Relaxed structures: Hf2InN

In Hf2InN, every N atom was replaced by C or O. Each began in the structure of Hf2InN, and the atoms and the lattice relaxed within its symmetry.

Hf2InN (R3m), relaxed in LDA (VASP):
{"group": "R3m", "cell": {"a": 3.18, "c": 21.926}, "sites": [["Hf", "3a", 0, 0, 0.7787], ["Hf", "3a", 0, 0, 0.9997], ["In", "3a", 0, 0, 0.5562], ["N", "3a", 0, 0, 0.3886]]}

Hf2InN (R3m), relaxed in r2SCAN-L (VASP):
{"group": "R3m", "cell": {"a": 3.226, "c": 22.351}, "sites": [["Hf", "3a", 0, 0, 0.779], ["Hf", "3a", 0, 0, 0.9997], ["In", "3a", 0, 0, 0.5564], ["N", "3a", 0, 0, 0.3882]]}

Hf2InN (R3m), relaxed in r2SCAN+rVV10 (VASP):
{"group": "R3m", "cell": {"a": 3.215, "c": 22.207}, "sites": [["Hf", "3a", 0, 0, 0.779], ["Hf", "3a", 0, 0, 0.9997], ["In", "3a", 0, 0, 0.5564], ["N", "3a", 0, 0, 0.3882]]}

Hf2InN (R3m), relaxed in HSE06 (our DFT code):
{"group": "R3m", "cell": {"a": 3.224, "c": 22.404}, "sites": [["Hf", "3a", 0, 0, 0.2212], ["Hf", "3a", 0, 0, 0.9999], ["In", "3a", 0, 0, 0.4435], ["N", "3a", 0, 0, 0.6121]]}

Hf2InN (R3m), relaxed in HSEsol (our DFT code):
{"group": "R3m", "cell": {"a": 3.2, "c": 22.199}, "sites": [["Hf", "3a", 0, 0, 0.7788], ["Hf", "3a", 0, 0, 0.9999], ["In", "3a", 0, 0, 0.5564], ["N", "3a", 0, 0, 0.388]]}

Hf2InC (R3m), relaxed in LDA (VASP):
{"group": "R3m", "cell": {"a": 3.256, "c": 21.98}, "sites": [["C", "3a", 0, 0, 0.6116], ["Hf", "3a", 0, 0, 0.2222], ["Hf", "3a", 0, 0, 0.9989], ["In", "3a", 0, 0, 0.444]]}

Hf2InC (R3m), relaxed in r2SCAN-L (VASP):
{"group": "R3m", "cell": {"a": 3.307, "c": 22.356}, "sites": [["C", "3a", 0, 0, 0.3881], ["Hf", "3a", 0, 0, 0.0015], ["Hf", "3a", 0, 0, 0.7776], ["In", "3a", 0, 0, 0.556]]}

Hf2InC (R3m), relaxed in r2SCAN+rVV10 (VASP):
{"group": "R3m", "cell": {"a": 3.293, "c": 22.25}, "sites": [["C", "3a", 0, 0, 0.3882], ["Hf", "3a", 0, 0, 0.0014], ["Hf", "3a", 0, 0, 0.7777], ["In", "3a", 0, 0, 0.556]]}

Hf2InC (R3m), relaxed in HSE06 (our DFT code):
{"group": "R3m", "cell": {"a": 3.307, "c": 22.375}, "sites": [["C", "3a", 0, 0, 0.3882], ["Hf", "3a", 0, 0, 0.0017], ["Hf", "3a", 0, 0, 0.7774], ["In", "3a", 0, 0, 0.5559]]}

Hf2InC (R3m), relaxed in HSEsol (our DFT code):
{"group": "R3m", "cell": {"a": 3.282, "c": 22.183}, "sites": [["C", "3a", 0, 0, 0.3882], ["Hf", "3a", 0, 0, 0.0014], ["Hf", "3a", 0, 0, 0.7776], ["In", "3a", 0, 0, 0.5559]]}

Hf2InO (R3m), relaxed in PBEsol (our DFT code) (doubtful: two programs disagree under PBEsol):
{"group": "R3m", "cell": {"a": 3.166, "c": 22.726}, "sites": [["Hf", "3a", 0, 0, 0.7818], ["Hf", "3a", 0, 0, 0.9963], ["In", "3a", 0, 0, 0.5561], ["O", "3a", 0, 0, 0.3891]]}

Hf2InO (R3m), relaxed in LDA (VASP):
{"group": "R3m", "cell": {"a": 3.147, "c": 22.287}, "sites": [["Hf", "3a", 0, 0, 0.0031], ["Hf", "3a", 0, 0, 0.2189], ["In", "3a", 0, 0, 0.4439], ["O", "3a", 0, 0, 0.6109]]}

Hf2InO (R3m), relaxed in r2SCAN+rVV10 (VASP):
{"group": "R3m", "cell": {"a": 3.118, "c": 23.481}, "sites": [["Hf", "3a", 0, 0, 0.7835], ["Hf", "3a", 0, 0, 0.9947], ["In", "3a", 0, 0, 0.556], ["O", "3a", 0, 0, 0.389]]}

Hf2InO (R3m), relaxed in HSE06 (our DFT code):
{"group": "R3m", "cell": {"a": 3.134, "c": 23.68}, "sites": [["Hf", "3a", 0, 0, 0.7835], ["Hf", "3a", 0, 0, 0.9947], ["In", "3a", 0, 0, 0.5561], ["O", "3a", 0, 0, 0.3889]]}
